Relaxed structures: Cu4Ga3AlO8

In Cu4Ga3AlO8, one Cu atom in 8 (site 1 of 2) was replaced by Ag or Pb. All runs used one cell of 32 atoms, in which the atoms and the lattice relaxed.

Cu4Ga3AlO8 (P2/m), relaxed in HISS:
{"group": "P2/m", "cell": {"a": 5.085, "b": 2.933, "c": 11.34, "beta": 90.01}, "sites": [["Al", "1h", 0.5, 0.5, 0.5], ["Cu", "2m", 0.3373, 0, 0.7482], ["Cu", "2n", 0.1708, 0.5, 0.2514], ["Ga", "1a", 0, 0, 0], ["Ga", "1c", 0, 0, 0.5], ["Ga", "1e", 0.5, 0.5, 0], ["O", "2m", 0.3333, 0, 0.9112], ["O", "2m", 0.342, 0, 0.5852], ["O", "2n", 0.1667, 0.5, 0.0885], ["O", "2n", 0.1757, 0.5, 0.4144]]}

Ag substituting for Cu (site 1 of 2) in Cu4Ga3AlO8 (P2/m), 1 in 8, relaxed in r2SCAN:
32
Lattice="0 5.8753 0 -5.0957 2.9377 0.0034 -0.0076 -2.9377 11.5216" pbc="T T T"
Ga -0.006 0.006 0.047
Ga -2.545 1.469 0.043
Ga -0.006 2.932 0.047
O -0.853 1.469 1.046
O -0.876 4.406 1.05
O -3.387 2.957 1.054
O -3.387 5.856 1.054
Cu -0.892 1.469 2.901
Cu -3.356 2.939 2.905
Cu -0.898 4.406 2.896
Cu -3.356 5.874 2.905
O -0.919 1.469 4.752
O -3.335 2.917 4.757
O -0.902 4.406 4.755
O -3.335 5.896 4.757
Ga -5.097 2.932 5.72
Al -2.543 4.406 5.724
Ga -5.097 5.881 5.72
Al -2.547 1.469 5.759
O -4.197 4.406 6.603
O -1.744 -0.004 6.739
O -4.202 1.469 6.748
O -1.744 2.941 6.739
Cu -1.712 -0.01 8.618
Cu -4.248 1.469 8.627
Cu -1.712 2.948 8.618
Ag -4.251 4.406 8.628
O -1.706 -0.006 10.497
O -4.264 1.469 10.503
O -1.706 2.943 10.497
O -4.26 4.406 10.65
Ga -2.559 1.469 11.516

Ag substituting for Cu (site 1 of 2) in Cu4Ga3AlO8 (P2/m), 1 in 8, relaxed in PBEsol:
32
Lattice="0 5.8829 0 -5.1032 2.9415 0.0034 -0.0075 -2.9415 11.49" pbc="T T T"
Ga -0.006 0.006 0.045
Ga -2.548 1.471 0.042
Ga -0.006 2.935 0.045
O -0.854 1.471 1.05
O -3.393 2.96 1.056
O -0.877 4.412 1.051
O -3.393 5.864 1.056
Cu -0.899 1.471 2.895
Cu -3.355 2.943 2.898
Cu -0.905 4.412 2.887
Cu -3.355 5.881 2.898
O -0.922 1.471 4.736
O -3.339 2.922 4.742
O -0.904 4.412 4.736
O -3.339 5.903 4.742
Al -2.551 1.471 5.746
Ga -5.105 2.935 5.705
Al -2.546 4.412 5.709
Ga -5.105 5.889 5.705
O -4.203 4.412 6.595
O -1.748 -0.005 6.726
O -4.208 1.471 6.735
O -1.748 2.946 6.726
Cu -1.715 -0.011 8.594
Cu -4.255 1.471 8.603
Cu -1.715 2.952 8.594
Ag -4.253 4.412 8.604
O -1.708 -0.006 10.461
O -4.271 1.471 10.468
O -1.708 2.948 10.461
O -4.267 4.412 10.61
Ga -2.563 1.471 11.481

Ag substituting for Cu (site 1 of 2) in Cu4Ga3AlO8 (P2/m), 1 in 8, relaxed in HISS:
32
Lattice="0 5.8718 0 -5.0899 2.9359 0.0029 -0.0064 -2.9359 11.457" pbc="T T T"
Ga -0.006 0.005 0.043
Ga -2.543 1.468 0.041
Ga -0.006 2.93 0.043
O -0.851 1.468 1.031
O -3.385 2.954 1.039
O -0.873 4.404 1.036
O -3.385 5.854 1.039
Cu -0.879 1.468 2.883
Cu -3.364 2.937 2.886
Cu -0.883 4.404 2.88
Cu -3.364 5.871 2.886
O -0.911 1.468 4.73
O -3.337 2.916 4.733
O -0.895 4.404 4.734
O -3.337 5.892 4.733
Al -2.544 1.468 5.724
Ga -5.091 2.93 5.691
Al -2.54 4.404 5.693
Ga -5.091 5.877 5.691
O -4.195 4.404 6.57
O -1.738 -0.003 6.699
O -4.201 1.468 6.705
O -1.738 2.939 6.699
Cu -1.706 -0.011 8.572
Cu -4.247 1.468 8.579
Cu -1.706 2.947 8.572
Ag -4.245 4.404 8.58
O -1.704 -0.005 10.447
O -1.704 2.941 10.447
O -4.257 1.468 10.451
O -4.254 4.404 10.588
Ga -2.555 1.468 11.455

Pb substituting for Cu (site 1 of 2) in Cu4Ga3AlO8 (P2/m), 1 in 8, relaxed in r2SCAN:
32
Lattice="0 5.8745 0 -5.0991 2.9372 0.0054 -0.0119 -2.9372 11.7127" pbc="T T T"
Ga -2.547 4.406 0.002
Ga -2.533 1.469 0.101
Ga -5.096 2.947 0.12
Ga -5.096 5.864 0.12
O -0.845 1.469 1.091
O -3.367 2.98 1.107
O -0.896 4.406 1.097
O -3.367 5.832 1.107
Cu -0.919 4.406 2.942
Cu -0.908 1.469 2.954
Cu -3.325 2.94 2.954
Cu -3.325 5.872 2.954
O -0.934 1.469 4.805
O -3.312 2.892 4.803
O -0.895 4.406 4.809
O -3.312 5.92 4.803
Al -2.542 1.469 5.839
Ga -5.089 2.927 5.752
Al -2.534 4.406 5.766
Ga -5.089 5.885 5.752
O -4.188 4.406 6.553
O -1.743 -0.012 6.829
O -4.203 1.469 6.836
O -1.743 2.949 6.829
Cu -1.756 -0.057 8.76
Cu -4.254 1.469 8.771
Cu -1.756 2.994 8.76
Pb -4.441 4.406 8.775
O -1.707 -0.015 10.694
O -4.269 1.469 10.704
O -1.707 2.952 10.694
O -4.254 4.406 10.992

Pb substituting for Cu (site 1 of 2) in Cu4Ga3AlO8 (P2/m), 1 in 8, relaxed in PBEsol:
32
Lattice="0 5.8822 0 -5.109 2.9411 0.0049 -0.0109 -2.9411 11.6814" pbc="T T T"
Ga -2.533 1.471 0.101
Ga -5.102 2.952 0.121
Ga -5.102 5.871 0.121
O -0.843 1.471 1.097
O -3.369 2.984 1.109
O -0.896 4.412 1.096
O -3.369 5.839 1.109
Cu -0.914 1.471 2.949
Cu -3.321 2.945 2.947
Cu -0.927 4.412 2.932
Cu -3.321 5.878 2.947
O -0.936 1.471 4.791
O -3.315 2.895 4.787
O -0.896 4.412 4.788
O -3.315 5.928 4.787
Ga -5.097 2.93 5.735
Ga -5.097 5.894 5.735
Al -2.546 1.471 5.83
Al -2.535 4.412 5.75
O -4.192 4.412 6.54
O -1.749 -0.015 6.818
O -4.211 1.471 6.826
O -1.749 2.956 6.818
Cu -1.767 -0.065 8.736
Cu -4.262 1.471 8.747
Cu -1.767 3.006 8.736
Pb -4.494 4.412 8.751
O -1.707 -0.017 10.655
O -4.276 1.471 10.666
O -1.707 2.958 10.655
O -4.255 4.412 10.957
Ga -2.56 1.471 11.675
